Monoclinic BaSnNb2O8 from first principles

The starting structure is a calculated one from the Open Quantum Materials Database.

HSE06: hybrid DFT (our DFT code), gave the structure
r2SCAN: meta-GGA DFT (our DFT code), relaxed for itself
MACE-MPA-0: machine-learned potential, relaxed for itself

Computing times, on virtual CPUs of a shared AMD EPYC server
Method | k-points | One run
HSE06 (our DFT code) | 5×5×4 | 76 s on 2 CPUs
HSE06 (VASP) | 3×3×2 | not given
r2SCAN (our DFT code) | 5×5×4 | 63 s on 1 CPU
r2SCAN+rVV10 (our DFT code) | 5×5×4 | 31 s on 1 CPU
HSE03 (our DFT code) | 3×3×2 | 52 s on 1 CPU
MACE-MPA-0 | n/a | under 1 s on 1 CPU
One run is the wall time to compute the 12-atom cell from scratch, at fixed geometry with those k-points, plus any analysis of its bands, orbitals and charges, which differs between methods. Semilocal runs correct the energies, forces and stresses of HSE06 (VASP) and HSE03 (our DFT code) for a coarse k-mesh, and a single run's time leaves them out.

Property | HSE06 | r2SCAN | MACE-MPA-0
Band gap (eV) | 5.91 | 4.73 | n/a
Formation energy (eV/atom) | −2.552 | −2.685 | −2.578
Volume per atom (Å³) | 17.68 | 17.31 | 18.12
Bulk modulus (GPa) | n/a | n/a | 47
Harmonic-mean hole mass (m_e) | n/a | 1.76 | n/a
Shear modulus (GPa) | n/a | n/a | 25

In HSE06 the gap is indirect.

At 0 K, PBEsol in our DFT code finds no imaginary vibration at the zone centre, though MACE-MPA-0 finds it unstable, with imaginary vibration in a supercell of 48 atoms (down to 26i cm⁻¹).

The crystal is monoclinic (C2/m). Its primitive cell in fractional coordinates:
a, b, c = 5.482, 5.482, 7.727 Å; α, β, γ = 90.73°, 90.73°, 66.04°
O 0.2158 0.2158 0.5485
O 0.7842 0.7842 0.4515
O 0.2921 0.2921 0.9216
O 0.7079 0.7079 0.0784
O 0.7368 0.2121 0.6908
O 0.2632 0.7879 0.3092
O 0.7879 0.2632 0.3092
O 0.2121 0.7368 0.6908
Nb 0.3624 0.3624 0.7097
Nb 0.6376 0.6376 0.2903
Sn 0 0 0.5
Ba 0 0 0

Ba has 6 O at 2.76 to 2.79 Å; Nb has 4 O at 1.77 to 1.88 Å; Sn has 6 O at 2.01 to 2.06 Å.